Relaxed structures: CaMgH4

Films of CaMgH4 with (100) faces were cut to different thicknesses. Each has the bulk's composition, and bare surfaces. Indices refer to the conventional cell of the ordered crystal (P21/m). The in-plane lattice was held at the bulk's, and all atoms relaxed.

The (100) surface of CaMgH4 (P21/m), 5.8 Å film, relaxed in PBE (GPAW):
12
Lattice="3.6501 0 0 0 6.105 0 0 0 17.5733" pbc="T T F"
H 2.738 5.458 5.275
Ca 0.913 4.914 6.272
H 0.913 2.73 6.724
H 2.738 4.605 7.774
H 0.913 0.294 8.364
Mg 0.913 2.316 8.46
Mg 2.738 5.877 9.113
H 2.738 1.793 9.209
H 0.913 3.588 9.8
H 2.738 5.463 10.849
Ca 2.738 3.279 11.301
H 0.913 2.734 12.299

The (100) surface of CaMgH4 (P21/m), 11.5 Å film, relaxed in PBE (GPAW):
24
Lattice="3.6501 0 0 0 6.105 0 0 0 23.3439" pbc="T T F"
H 2.738 5.554 5.299
Ca 0.913 4.99 6.279
H 0.913 2.822 6.713
H 2.738 4.669 7.81
H 0.913 0.341 8.297
Mg 0.913 2.372 8.444
H 2.738 1.914 8.983
Mg 2.738 6.006 9.071
H 0.913 3.808 9.743
H 0.913 1.58 10.644
H 2.738 5.472 10.892
Ca 2.738 3.067 11.026
Ca 0.913 0.064 12.318
H 0.913 3.764 12.452
H 2.738 1.551 12.699
H 2.738 5.428 13.601
Mg 0.913 3.23 14.273
H 0.913 1.217 14.36
Mg 2.738 0.759 14.9
H 2.738 2.791 15.047
H 0.913 4.567 15.534
H 2.738 0.309 16.631
Ca 2.738 4.246 17.065
H 0.913 3.682 18.045

The (100) surface of CaMgH4 (P21/m), 17.3 Å film, relaxed in PBE (GPAW):
36
Lattice="3.6501 0 0 0 6.105 0 0 0 29.1145" pbc="T T F"
H 2.738 5.569 5.286
Ca 0.913 5.007 6.267
H 0.913 2.841 6.706
H 2.738 4.683 7.8
H 0.913 0.359 8.279
Mg 0.913 2.393 8.438
H 2.738 1.934 8.972
Mg 2.738 6.026 9.054
H 0.913 3.825 9.747
H 0.913 1.59 10.614
H 2.738 5.479 10.873
Ca 2.738 3.074 11.023
Ca 0.913 0.07 12.277
H 0.913 3.781 12.474
H 2.738 1.502 12.626
H 2.738 5.469 13.612
H 0.913 1.258 14.292
Mg 0.913 3.311 14.329
Mg 2.738 0.864 14.785
H 2.738 2.917 14.822
H 0.913 4.811 15.503
H 0.913 2.672 16.488
H 2.738 0.394 16.64
Ca 2.738 4.105 16.837
Ca 0.913 1.101 18.091
H 0.913 4.8 18.242
H 2.738 2.585 18.501
H 2.738 0.349 19.368
H 0.913 2.241 20.143
Mg 0.913 4.254 20.06
Mg 2.738 1.782 20.676
H 2.738 3.816 20.835
H 0.913 5.597 21.314
H 2.738 1.334 22.408
Ca 2.738 5.273 22.848
H 0.913 4.711 23.829
